Relaxed structures from a DFT study of GaAs (F-43m) with Te on 3.7% of the As sites (8.1×10²⁰ cm⁻³); periodic array of neutral dopants, at the undoped r2SCAN lattice

They can include metastable forms, forms that only their symmetry keeps from distorting, and reference structures, such as a clean host or a free molecule. Many lattices were held, and may come from another functional.

A doped cell (Ga27As26Te), relaxed in r2SCAN on the undoped crystal's lattice:
{"group": "F-43m", "cell": {"a": 17.004}, "sites": [["As", "16e", 0.0832, 0.0832, 0.4168], ["As", "16e", 0.0834, 0.0834, 0.0834], ["As", "24g", 0.0838, 0.25, 0.25], ["As", "48h", 0.0821, 0.0821, 0.7489], ["Ga", "4b", 0, 0, 0.5], ["Ga", "16e", 0.1594, 0.1594, 0.8406], ["Ga", "16e", 0.1666, 0.1666, 0.1666], ["Ga", "24f", 0, 0, 0.1662], ["Ga", "48h", 0.001, 0.167, 0.333], ["Te", "4d", 0.25, 0.25, 0.75]]}
